Relaxed structures: La2AgAuIn2Ga4

Biaxial strain was applied to La2AgAuIn2Ga4 in the (001) plane. Positive strain is tensile. Indices refer to the conventional cell of the ordered crystal (C2). The atoms and the rest of the lattice relaxed, so that the only stress is the imposed one.

La2AgAuIn2Ga4 (C2), -1.6% biaxial strain in the (001) plane, relaxed in r2SCAN:
{"group": "C2", "cell": {"a": 6.135, "b": 11.163, "c": 6.357, "beta": 91.13}, "sites": [["Ag", "2b", 0, 0.8713, 0.5], ["Au", "2a", 0, 0.3714, 0], ["Ga", "2a", 0, 0.5928, 0], ["Ga", "2b", 0, 0.0933, 0.5], ["Ga", "4c", 0.2493, 0.2374, 0.2487], ["In", "4c", 0.2483, 0.7388, 0.251], ["La", "2a", 0, 0.0012, 0], ["La", "2b", 0, 0.5004, 0.5]]}

La2AgAuIn2Ga4 (C2), -1.6% biaxial strain in the (001) plane, relaxed in PBEsol:
{"group": "C2", "cell": {"a": 6.083, "b": 11.062, "c": 6.301, "beta": 91.37}, "sites": [["Ag", "2b", 0, 0.8713, 0.5], ["Au", "2a", 0, 0.3714, 0], ["Ga", "2a", 0, 0.5929, 0], ["Ga", "2b", 0, 0.0928, 0.5], ["Ga", "4c", 0.2495, 0.2371, 0.2492], ["In", "4c", 0.2483, 0.7389, 0.2514], ["La", "2a", 0, 0.0015, 0], ["La", "2b", 0, 0.5008, 0.5]]}

La2AgAuIn2Ga4 (C2), -1.6% biaxial strain in the (001) plane, relaxed in HSE06:
{"group": "C2", "cell": {"a": 6.113, "b": 11.281, "c": 6.327, "beta": 91.01}, "sites": [["Ag", "2b", 0, 0.8723, 0.5], ["Au", "2a", 0, 0.3721, 0], ["Ga", "2a", 0, 0.5916, 0], ["Ga", "2b", 0, 0.0926, 0.5], ["Ga", "4c", 0.2493, 0.2373, 0.2484], ["In", "4c", 0.2482, 0.7385, 0.2507], ["La", "2a", 0, 0.0014, 0], ["La", "2b", 0, 0.5011, 0.5]]}

La2AgAuIn2Ga4 (C2), -0.8% biaxial strain in the (001) plane, relaxed in r2SCAN:
{"group": "C2", "cell": {"a": 6.185, "b": 11.254, "c": 6.313, "beta": 91.04}, "sites": [["Ag", "2b", 0, 0.8716, 0.5], ["Au", "2a", 0, 0.372, 0], ["Ga", "2a", 0, 0.5925, 0], ["Ga", "2b", 0, 0.0928, 0.5], ["Ga", "4c", 0.249, 0.2376, 0.2487], ["In", "4c", 0.2486, 0.7386, 0.251], ["La", "2a", 0, 0.0012, 0], ["La", "2b", 0, 0.5005, 0.5]]}

La2AgAuIn2Ga4 (C2), -0.8% biaxial strain in the (001) plane, relaxed in PBEsol:
{"group": "C2", "cell": {"a": 6.133, "b": 11.152, "c": 6.257, "beta": 91.28}, "sites": [["Ag", "2b", 0, 0.8716, 0.5], ["Au", "2a", 0, 0.372, 0], ["Ga", "2a", 0, 0.5925, 0], ["Ga", "2b", 0, 0.0922, 0.5], ["Ga", "4c", 0.2493, 0.2373, 0.2492], ["In", "4c", 0.2486, 0.7387, 0.2514], ["La", "2a", 0, 0.0016, 0], ["La", "2b", 0, 0.5009, 0.5]]}

La2AgAuIn2Ga4 (C2), -0.8% biaxial strain in the (001) plane, relaxed in HSE06:
{"group": "C2", "cell": {"a": 6.163, "b": 11.373, "c": 6.288, "beta": 90.96}, "sites": [["Ag", "2b", 0, 0.8726, 0.5], ["Au", "2a", 0, 0.3727, 0], ["Ga", "2a", 0, 0.5913, 0], ["Ga", "2b", 0, 0.0921, 0.5], ["Ga", "4c", 0.249, 0.2373, 0.2485], ["In", "4c", 0.2485, 0.7385, 0.2507], ["La", "2a", 0, 0.0014, 0], ["La", "2b", 0, 0.5011, 0.5]]}

La2AgAuIn2Ga4 (C2), +0.8% biaxial strain in the (001) plane, relaxed in r2SCAN:
{"group": "C2", "cell": {"a": 6.285, "b": 11.436, "c": 6.232, "beta": 91.0}, "sites": [["Ag", "2b", 0, 0.872, 0.5], ["Au", "2a", 0, 0.3733, 0], ["Ga", "2a", 0, 0.5922, 0], ["Ga", "2b", 0, 0.0918, 0.5], ["Ga", "4c", 0.2483, 0.2374, 0.2488], ["In", "4c", 0.2494, 0.7385, 0.251], ["La", "2a", 0, 0.0011, 0], ["La", "2b", 0, 0.5006, 0.5]]}

La2AgAuIn2Ga4 (C2), +0.8% biaxial strain in the (001) plane, relaxed in PBEsol:
{"group": "C2", "cell": {"a": 6.231, "b": 11.332, "c": 6.175, "beta": 91.26}, "sites": [["Ag", "2b", 0, 0.8719, 0.5], ["Au", "2a", 0, 0.3731, 0], ["Ga", "2a", 0, 0.5919, 0], ["Ga", "2b", 0, 0.0911, 0.5], ["Ga", "4c", 0.2486, 0.2372, 0.2492], ["In", "4c", 0.2493, 0.7387, 0.2513], ["La", "2a", 0, 0.0018, 0], ["La", "2b", 0, 0.5013, 0.5]]}

La2AgAuIn2Ga4 (C2), +0.8% biaxial strain in the (001) plane, relaxed in HSE06:
{"group": "C2", "cell": {"a": 6.262, "b": 11.556, "c": 6.215, "beta": 91.05}, "sites": [["Ag", "2b", 0, 0.8729, 0.5], ["Au", "2a", 0, 0.3739, 0], ["Ga", "2a", 0, 0.5909, 0], ["Ga", "2b", 0, 0.0911, 0.5], ["Ga", "4c", 0.2482, 0.2368, 0.2486], ["In", "4c", 0.2493, 0.7386, 0.2506], ["La", "2a", 0, 0.0016, 0], ["La", "2b", 0, 0.5016, 0.5]]}

La2AgAuIn2Ga4 (C2), +1.6% biaxial strain in the (001) plane, relaxed in r2SCAN:
{"group": "C2", "cell": {"a": 6.335, "b": 11.526, "c": 6.191, "beta": 91.03}, "sites": [["Ag", "2b", 0, 0.872, 0.5], ["Au", "2a", 0, 0.3741, 0], ["Ga", "2a", 0, 0.5922, 0], ["Ga", "2b", 0, 0.0912, 0.5], ["Ga", "4c", 0.2477, 0.2371, 0.2489], ["In", "4c", 0.25, 0.2386, 0.749], ["La", "2a", 0, 0.0011, 0], ["La", "2b", 0, 0.5008, 0.5]]}

La2AgAuIn2Ga4 (C2), +1.6% biaxial strain in the (001) plane, relaxed in PBEsol:
{"group": "C2", "cell": {"a": 6.281, "b": 11.422, "c": 6.135, "beta": 91.31}, "sites": [["Ag", "2b", 0, 0.872, 0.5], ["Au", "2a", 0, 0.3737, 0], ["Ga", "2a", 0, 0.5918, 0], ["Ga", "2b", 0, 0.0905, 0.5], ["Ga", "4c", 0.2482, 0.237, 0.2492], ["In", "4c", 0.2498, 0.7387, 0.2513], ["La", "2a", 0, 0.0019, 0], ["La", "2b", 0, 0.5016, 0.5]]}

La2AgAuIn2Ga4 (C2), +1.6% biaxial strain in the (001) plane, relaxed in HSE06:
{"group": "C2", "cell": {"a": 6.312, "b": 11.648, "c": 6.178, "beta": 91.05}, "sites": [["Ag", "2b", 0, 0.8729, 0.5], ["Au", "2a", 0, 0.3745, 0], ["Ga", "2a", 0, 0.5909, 0], ["Ga", "2b", 0, 0.0905, 0.5], ["Ga", "4c", 0.2477, 0.2366, 0.2487], ["In", "4c", 0.2499, 0.7385, 0.2506], ["La", "2a", 0, 0.0018, 0], ["La", "2b", 0, 0.5019, 0.5]]}

La2AgAuIn2Ga4 (C2), +1.6% biaxial strain in the (001) plane, other dimensions held, relaxed in r2SCAN:
{"group": "C2", "cell": {"a": 6.335, "b": 11.526, "c": 6.272, "beta": 91.0}, "sites": [["Ag", "2b", 0, 0.8715, 0.5], ["Au", "2a", 0, 0.3731, 0], ["Ga", "2a", 0, 0.5917, 0], ["Ga", "2b", 0, 0.0914, 0.5], ["Ga", "4c", 0.2479, 0.2376, 0.2487], ["In", "4c", 0.2496, 0.7387, 0.2508], ["La", "2a", 0, 0.0015, 0], ["La", "2b", 0, 0.5011, 0.5]]}

La2AgAuIn2Ga4 (C2), +1.6% biaxial strain in the (001) plane, other dimensions held, relaxed in PBEsol:
{"group": "C2", "cell": {"a": 6.281, "b": 11.422, "c": 6.216, "beta": 91.25}, "sites": [["Ag", "2b", 0, 0.8715, 0.5], ["Au", "2a", 0, 0.3728, 0], ["Ga", "2a", 0, 0.5914, 0], ["Ga", "2b", 0, 0.0906, 0.5], ["Ga", "4c", 0.2484, 0.2375, 0.2491], ["In", "4c", 0.2495, 0.7388, 0.2511], ["La", "2a", 0, 0.0021, 0], ["La", "2b", 0, 0.5019, 0.5]]}

La2AgAuIn2Ga4 (C2), +1.6% biaxial strain in the (001) plane, other dimensions held, relaxed in HSE06:
{"group": "C2", "cell": {"a": 6.312, "b": 11.648, "c": 6.252, "beta": 91.01}, "sites": [["Ag", "2b", 0, 0.8725, 0.5], ["Au", "2a", 0, 0.3738, 0], ["Ga", "2a", 0, 0.5905, 0], ["Ga", "2b", 0, 0.0907, 0.5], ["Ga", "4c", 0.2479, 0.237, 0.2484], ["In", "4c", 0.2496, 0.7386, 0.2504], ["La", "2a", 0, 0.002, 0], ["La", "2b", 0, 0.5021, 0.5]]}
